Relaxed structures from a DFT study of interstitial Ni in CdS (P63mc)

They can include metastable forms and reference structures, such as a clean host or a free molecule. Learned potentials proposed many of the starting structures, and made any amorphous part.

A periodic cell (Cd24NiS24, charge +2, net moment 2 μB), relaxed in DD-RSH-CAM:
49
Lattice="8.2872 0 -6.7361 -4.1436 7.1769 -6.7361 4.1436 7.1769 6.7361" pbc="T T T"
Ni 4.153 7.183 -12.455
S 4.198 4.721 -7.542
S 1.981 8.35 -7.544
S 6.229 8.451 -7.544
Cd 4.19 2.33 -6.673
Cd 2.171 5.978 -6.721
Cd 6.16 6.067 -6.721
Cd -0.09 9.543 -6.673
Cd 4.082 9.48 -6.722
Cd 8.302 9.64 -6.677
S 8.283 2.184 -4.372
S -2.249 6.098 -4.372
S 6.422 13.27 -4.377
S 6.175 5.931 -4.208
S 2.055 6.053 -4.208
S 8.318 9.513 -4.152
S 4.219 9.563 -4.21
S 4.077 2.4 -4.148
S 0.043 9.626 -4.15
Cd 8.257 4.708 -3.498
Cd -0.044 4.864 -3.5
Cd 4.244 11.978 -3.503
Cd 2.016 1.209 -3.296
Cd 6.125 1.254 -3.304
Cd 4.082 4.798 -3.337
Cd 6.244 8.313 -3.339
Cd 10.382 8.325 -3.302
Cd -1.976 8.432 -3.304
Cd 2.123 8.431 -3.337
Cd 8.297 11.858 -3.302
Cd 0.045 12.007 -3.303
S 8.084 4.638 -0.96
S -0.028 5.035 -0.961
S 4.371 11.858 -0.964
S 4.043 4.748 -0.804
S 6.283 8.301 -0.806
S 2.089 8.47 -0.804
S 1.913 1.113 -0.697
S 10.486 8.289 -0.706
S 0.005 12.115 -0.708
Cd -0.015 2.741 -0.19
Cd 10.063 5.806 -0.192
Cd 2.369 12.975 -0.189
Cd 6.108 5.928 0.025
Cd 2.081 6.091 0.026
Cd 4.232 9.501 0.025
S 2.069 5.936 2.574
S 6.271 6.002 2.572
S 4.109 9.608 2.573
